Relaxed structures: CuSF

Superlattices of CuSF and AuSF were built with (010) interfaces. Each has n planes of Cu and then n of Au, and n was varied. Indices refer to the conventional cell of the ordered crystal (C2/m). Each stands free: its atoms and lattice relaxed, so the two kinds of layer share one in-plane lattice. The two pure crystals are given unstrained, in the same structure.

CuSF (C2/m), relaxed in rVV10 (VASP):
{"group": "C2/m", "cell": {"a": 4.746, "b": 5.322, "c": 7.388, "beta": 97.59}, "sites": [["Cu", "4i", 0.2037, 0, 0.345], ["F", "4i", 0.2348, 0.5, 0.3888], ["S", "4i", 0.2035, 0, 0.0565]]}

CuSF (C2/m), relaxed in LDA (our DFT code):
{"group": "C2/m", "cell": {"a": 4.583, "b": 4.769, "c": 7.206, "beta": 93.87}, "sites": [["Cu", "4i", 0.2025, 0, 0.3361], ["F", "4i", 0.246, 0.5, 0.3977], ["S", "4i", 0.2192, 0, 0.0523]]}

CuSF (C2/m), relaxed in r2SCAN+D3(BJ)-ATM (our DFT code):
{"group": "C2/m", "cell": {"a": 4.71, "b": 5.078, "c": 7.308, "beta": 96.75}, "sites": [["Cu", "4i", 0.1942, 0, 0.3418], ["F", "4i", 0.2406, 0.5, 0.3934], ["S", "4i", 0.2027, 0, 0.0567]]}

CuSF (C2/m), relaxed in HSE06+D3(BJ) (our DFT code) (doubtful: it relaxed to a cell whose proportions differ from the given one's by over 8%):
{"group": "C2/m", "cell": {"a": 4.634, "b": 4.691, "c": 7.339, "beta": 94.09}, "sites": [["Cu", "4i", 0.2131, 0, 0.3362], ["F", "4i", 0.2412, 0.5, 0.3914], ["S", "4i", 0.2126, 0, 0.0498]]}

CuAuS2F2 (P2/m), 1 + 1 superlattice, unstable to distortion according to a learned potential, relaxed in rVV10 (VASP):
{"group": "P2/m", "cell": {"a": 5.215, "b": 5.36, "c": 7.658, "beta": 95.88}, "sites": [["Au", "2m", 0.2189, 0, 0.3273], ["Cu", "2n", 0.3441, 0.5, 0.6617], ["F", "2m", 0.2685, 0, 0.6052], ["F", "2n", 0.2603, 0.5, 0.4113], ["S", "2m", 0.1901, 0, 0.037], ["S", "2n", 0.32, 0.5, 0.9371]]}

CuAuS2F2 (P2/m), 1 + 1 superlattice, unstable to distortion according to a learned potential, relaxed in LDA (our DFT code):
{"group": "P2/m", "cell": {"a": 4.952, "b": 4.968, "c": 7.578, "beta": 93.35}, "sites": [["Au", "2m", 0.2258, 0, 0.3166], ["Cu", "2n", 0.3601, 0.5, 0.6683], ["F", "2m", 0.2594, 0, 0.5871], ["F", "2n", 0.2605, 0.5, 0.4252], ["S", "2m", 0.2014, 0, 0.0336], ["S", "2n", 0.314, 0.5, 0.935]]}

CuAuS2F2 (P2/m), 1 + 1 superlattice, unstable to distortion according to a learned potential, relaxed in r2SCAN+D3(BJ)-ATM (our DFT code):
{"group": "P2/m", "cell": {"a": 5.252, "b": 5.184, "c": 7.597, "beta": 94.5}, "sites": [["Au", "2m", 0.2208, 0, 0.3209], ["Cu", "2n", 0.3611, 0.5, 0.6639], ["F", "2m", 0.2665, 0, 0.5928], ["F", "2n", 0.2695, 0.5, 0.4183], ["S", "2m", 0.1864, 0, 0.0353], ["S", "2n", 0.3276, 0.5, 0.9353]]}

CuAuS2F2 (P2/m), 1 + 1 superlattice, unstable to distortion according to a learned potential, relaxed in HSE06+D3(BJ) (our DFT code):
{"group": "P2/m", "cell": {"a": 5.172, "b": 5.039, "c": 7.574, "beta": 94.4}, "sites": [["Au", "2m", 0.2207, 0, 0.3213], ["Cu", "2n", 0.3473, 0.5, 0.6645], ["F", "2m", 0.2668, 0, 0.5952], ["F", "2n", 0.2629, 0.5, 0.4139], ["S", "2m", 0.1873, 0, 0.0347], ["S", "2n", 0.3242, 0.5, 0.9402]]}

CuAuS2F2 (P2/c), 2 + 2 superlattice, unstable to distortion according to a learned potential, relaxed in rVV10 (VASP):
{"group": "P2/c", "cell": {"a": 7.313, "b": 11.098, "c": 5.146, "beta": 101.25}, "sites": [["Au", "4g", 0.3786, 0.4002, 0.4762], ["Cu", "4g", 0.354, 0.106, 0.9737], ["F", "4g", 0.3589, 0.2801, 0.978], ["F", "4g", 0.3662, 0.0769, 0.4791], ["S", "4g", 0.0466, 0.1134, 0.9417], ["S", "4g", 0.0583, 0.3861, 0.4428]]}

CuAuS2F2 (P2/c), 2 + 2 superlattice, unstable to distortion according to a learned potential, relaxed in LDA (our DFT code):
{"group": "P2/c", "cell": {"a": 7.076, "b": 10.79, "c": 4.817, "beta": 98.93}, "sites": [["Au", "4g", 0.376, 0.407, 0.4788], ["Cu", "4g", 0.3517, 0.1058, 0.9769], ["F", "4g", 0.3649, 0.2776, 0.9834], ["F", "4g", 0.369, 0.076, 0.4845], ["S", "4g", 0.0457, 0.112, 0.9519], ["S", "4g", 0.0556, 0.3878, 0.4519]]}

CuAuS2F2 (P2/c), 2 + 2 superlattice, unstable to distortion according to a learned potential, relaxed in r2SCAN+D3(BJ)-ATM (our DFT code):
{"group": "P2/c", "cell": {"a": 7.217, "b": 10.985, "c": 5.057, "beta": 101.48}, "sites": [["Au", "4g", 0.3786, 0.403, 0.4764], ["Cu", "4g", 0.3549, 0.1056, 0.9717], ["F", "4g", 0.366, 0.277, 0.9791], ["F", "4g", 0.3681, 0.0755, 0.4835], ["S", "4g", 0.0488, 0.1101, 0.943], ["S", "4g", 0.0599, 0.3887, 0.4432]]}

CuAuS2F2 (P2/c), 2 + 2 superlattice, unstable to distortion according to a learned potential, relaxed in HSE06+D3(BJ) (our DFT code) (doubtful: it relaxed to a cell whose proportions differ from the given one's by over 8%):
{"group": "P2/c", "cell": {"a": 7.358, "b": 10.4, "c": 5.332, "beta": 105.55}, "sites": [["Au", "4g", 0.3688, 0.3826, 0.4768], ["Cu", "4g", 0.3572, 0.1085, 0.9555], ["F", "4g", 0.3634, 0.2971, 0.9863], ["F", "4g", 0.3662, 0.0875, 0.4904], ["S", "4g", 0.0574, 0.0979, 0.937], ["S", "4g", 0.0588, 0.3907, 0.4397]]}

AuSF (C2/m), unstable to distortion according to a learned potential, relaxed in r2SCAN+D3(BJ) (our DFT code):
{"group": "C2/m", "cell": {"a": 5.197, "b": 5.292, "c": 7.957, "beta": 96.68}, "sites": [["Au", "4i", 0.2141, 0, 0.3191], ["F", "4i", 0.2365, 0.5, 0.4233], ["S", "4i", 0.1866, 0, 0.0455]]}

AuSF (C2/m), unstable to distortion according to a learned potential, relaxed in rVV10 (VASP):
{"group": "C2/m", "cell": {"a": 5.258, "b": 5.487, "c": 8.0, "beta": 97.29}, "sites": [["Au", "4i", 0.2141, 0, 0.3235], ["F", "4i", 0.2336, 0.5, 0.4133], ["S", "4i", 0.1878, 0, 0.0451]]}

AuSF (C2/m), unstable to distortion according to a learned potential, relaxed in LDA (our DFT code):
{"group": "C2/m", "cell": {"a": 4.926, "b": 5.094, "c": 7.942, "beta": 95.06}, "sites": [["Au", "4i", 0.2177, 0, 0.3149], ["F", "4i", 0.2406, 0.5, 0.43], ["S", "4i", 0.1998, 0, 0.044]]}

AuSF (C2/m), unstable to distortion according to a learned potential, relaxed in r2SCAN+D3(BJ)-ATM (our DFT code):
{"group": "C2/m", "cell": {"a": 5.234, "b": 5.312, "c": 7.959, "beta": 96.88}, "sites": [["Au", "4i", 0.2135, 0, 0.3196], ["F", "4i", 0.2362, 0.5, 0.4231], ["S", "4i", 0.1854, 0, 0.0459]]}

AuSF (C2/m), unstable to distortion according to a learned potential, relaxed in HSE06+D3(BJ) (our DFT code):
{"group": "C2/m", "cell": {"a": 5.213, "b": 5.189, "c": 7.935, "beta": 96.15}, "sites": [["Au", "4i", 0.2156, 0, 0.3175], ["F", "4i", 0.2364, 0.5, 0.4254], ["S", "4i", 0.1842, 0, 0.0439]]}
